Relaxed structures: IrSn4

Films of IrSn4 with (100) faces were cut to different thicknesses. Each has the bulk's composition, and bare surfaces. The in-plane lattice was held at the bulk's, and all atoms relaxed.

The (100) surface of IrSn4 (P4/nbm), 6.3 Å film, relaxed in PBEsol:
10
Lattice="6.3336 0 0 0 5.6686 0 0 0 18.3773" pbc="T T F"
Sn 4.827 1.04 7.031
Sn 1.507 4.63 7.03
Sn 1.548 1.856 8.082
Sn 4.786 3.814 8.082
Ir 3.166 0 9.093
Ir 0.001 0 9.284
Sn 4.715 1.855 10.295
Sn 1.619 3.813 10.295
Sn 1.66 1.039 11.347
Sn 4.673 4.629 11.347

The (100) surface of IrSn4 (P4/nbm), 6.3 Å film, relaxed in r2SCAN (doubtful):
10
Lattice="6.3463 0 0 0 5.7657 0 0 0 18.3773" pbc="T T F"
Sn 4.761 1.122 7.055
Sn 1.585 4.644 7.056
Sn 1.587 1.867 8.104
Sn 4.759 3.898 8.104
Ir 0 0 9.189
Ir 3.173 0 9.189
Sn 4.76 1.867 10.274
Sn 1.586 3.898 10.274
Sn 1.588 1.122 11.322
Sn 4.759 4.644 11.322

The (100) surface of IrSn4 (P4/nbm), 9.5 Å film, relaxed in PBEsol:
15
Lattice="6.3336 0 0 0 5.6686 0 0 0 21.5451" pbc="T T F"
Sn 5.122 0.905 6.369
Sn 1.205 4.828 6.356
Ir 3.168 0.008 7.816
Sn 1.052 1.457 8.611
Sn 5.285 4.222 8.592
Sn 4.351 1.509 9.661
Sn 1.986 4.164 9.651
Ir 0.001 5.667 10.772
Sn 1.986 1.502 11.893
Sn 4.351 4.157 11.883
Sn 1.051 4.21 12.934
Sn 5.285 1.444 12.95
Ir 3.167 5.658 13.729
Sn 1.206 0.845 15.187
Sn 5.123 4.768 15.177

The (100) surface of IrSn4 (P4/nbm), 9.5 Å film, relaxed in r2SCAN:
15
Lattice="6.3463 0 0 0 5.7657 0 0 0 21.5451" pbc="T T F"
Sn 5.099 0.806 6.308
Sn 1.242 4.954 6.307
Ir 3.17 5.763 7.862
Sn 1.061 1.464 8.6
Sn 5.278 4.297 8.603
Sn 4.443 1.564 9.581
Sn 1.895 4.196 9.576
Ir 0 0 10.772
Sn 1.903 1.566 11.962
Sn 4.452 4.198 11.97
Sn 5.285 1.467 12.942
Sn 1.068 4.299 12.944
Ir 3.176 0.001 13.683
Sn 1.249 0.815 15.235
Sn 5.105 4.964 15.239

The (100) surface of IrSn4 (P4/nbm), 12.7 Å film, relaxed in PBEsol:
20
Lattice="6.3336 0 0 0 5.6686 0 0 0 24.7107" pbc="T T F"
Sn 5.131 0.914 6.422
Sn 1.202 4.756 6.422
Ir 3.167 0 7.833
Sn 1.046 1.459 8.609
Sn 5.288 4.21 8.609
Sn 4.337 1.512 9.677
Sn 1.997 4.157 9.676
Ir 0 0 10.779
Sn 2.057 1.455 11.876
Sn 4.277 4.213 11.876
Sn 5.223 1.455 12.835
Sn 1.11 4.213 12.834
Ir 3.167 0 13.931
Sn 1.17 1.512 15.034
Sn 5.164 4.156 15.034
Sn 4.213 1.458 16.102
Sn 2.121 4.21 16.102
Ir 0 0 16.878
Sn 1.964 0.912 18.289
Sn 4.37 4.754 18.289

The (100) surface of IrSn4 (P4/nbm), 12.7 Å film, relaxed in r2SCAN:
20
Lattice="6.3463 0 0 0 5.7657 0 0 0 24.7107" pbc="T T F"
Sn 5.114 0.85 6.369
Sn 1.232 4.916 6.369
Ir 3.173 0 7.852
Sn 1.055 1.473 8.611
Sn 5.291 4.293 8.611
Sn 4.383 1.551 9.634
Sn 1.963 4.214 9.634
Ir 0 0 10.793
Sn 2.011 1.496 11.917
Sn 4.335 4.27 11.917
Sn 5.184 1.496 12.794
Sn 1.162 4.27 12.794
Ir 3.173 0 13.917
Sn 1.21 1.551 15.077
Sn 5.136 4.214 15.077
Sn 4.228 1.473 16.1
Sn 2.118 4.293 16.1
Ir 0 0 16.859
Sn 1.941 0.85 18.341
Sn 4.405 4.915 18.341
